Relaxed structures: NaLiNb2O6

In NaLiNb2O6, every O atom was replaced by S or Se. Each began in the structure of NaLiNb2O6, and the atoms and the lattice relaxed within its symmetry.

NaLiNb2O6 (R3), relaxed in PBEsol (SIESTA):
{"group": "R3", "cell": {"a": 5.348, "c": 13.799}, "sites": [["Li", "3a", 0, 0, 0.2837], ["Na", "3a", 0, 0, 0.7614], ["Nb", "3a", 0, 0, 0.5015], ["Nb", "3a", 0, 0, 0.9979], ["O", "9b", 0.0614, 0.7243, 0.5677], ["O", "9b", 0.0934, 0.3437, 0.0654]]}

NaLiNb2S6 (R3), relaxed in PBEsol (SIESTA):
{"group": "R3", "cell": {"a": 6.484, "c": 16.553}, "sites": [["Li", "3a", 0, 0, 0.7152], ["Na", "3a", 0, 0, 0.2301], ["Nb", "3a", 0, 0, 0.0041], ["Nb", "3a", 0, 0, 0.5003], ["S", "9b", 0.0013, 0.6291, 0.7674], ["S", "9b", 0.0062, 0.4063, 0.2681]]}

NaLiNb2Se6 (R3), unstable to distortion according to a learned potential, relaxed in PBEsol (SIESTA):
{"group": "R3", "cell": {"a": 6.794, "c": 17.318}, "sites": [["Li", "3a", 0, 0, 0.2895], ["Na", "3a", 0, 0, 0.779], ["Nb", "3a", 0, 0, 0.4951], ["Nb", "3a", 0, 0, 0.9919], ["Se", "9b", 0.0038, 0.6383, 0.2323], ["Se", "9b", 0.0599, 0.3367, 0.0637]]}
